InHfTi2N4 (P2/m)

This crystal was derived from ScHfTi2N4 (P2/m) by replacing Sc by In.

r2SCAN: meta-GGA DFT (VASP), gave the structure
PET-OMat-S: machine-learned potential, relaxed for itself

Computing times, on virtual CPUs of a shared Intel Xeon server
Method | k-points | One run
r2SCAN (VASP) | 8×13×8 | not given
r2SCAN (GPAW) | 8×13×8 | 12 min on 8 CPUs
PET-OMat-S | n/a | under 1 s on 1 CPU
One run is the wall time to compute the 8-atom cell from scratch, at fixed geometry with those k-points, plus any analysis of its bands, orbitals and charges, which differs between methods.

The density of states is a broadened average over interpolated bands, and can be 20% or more from the value at the Fermi level itself.

Property | Method and value
Formation energy (eV/atom) | r2SCAN gives −1.283, PET-OMat-S gives −1.102
Volume per atom (Å³) | r2SCAN gives 10.90, PET-OMat-S gives 11.03
Bulk modulus (GPa) | PET-OMat-S gives 217
Density of states at E_F (states/eV per atom) | r2SCAN gives 0.47

It has no band gap in r2SCAN, and the states at the Fermi level are mainly Ti d.

At 0 K, PET-OMat-S finds it unstable, with imaginary vibration in a supercell of 64 atoms (down to 51i cm⁻¹).

The crystal is monoclinic (P2/m). Its primitive cell in POSCAR format:
InHfTi2N4
1.0
5.456 0 -0.0075
0 3.1266 0
-1.8238 0 5.1121
N In Ti Hf
4 1 2 1
Direct
0.258 0 0.748
0.742 0 0.252
0.261 0.5 0.2582
0.739 0.5 0.7418
0 0 0
0.5 0.5 0
0.5 0 0.5
0 0.5 0.5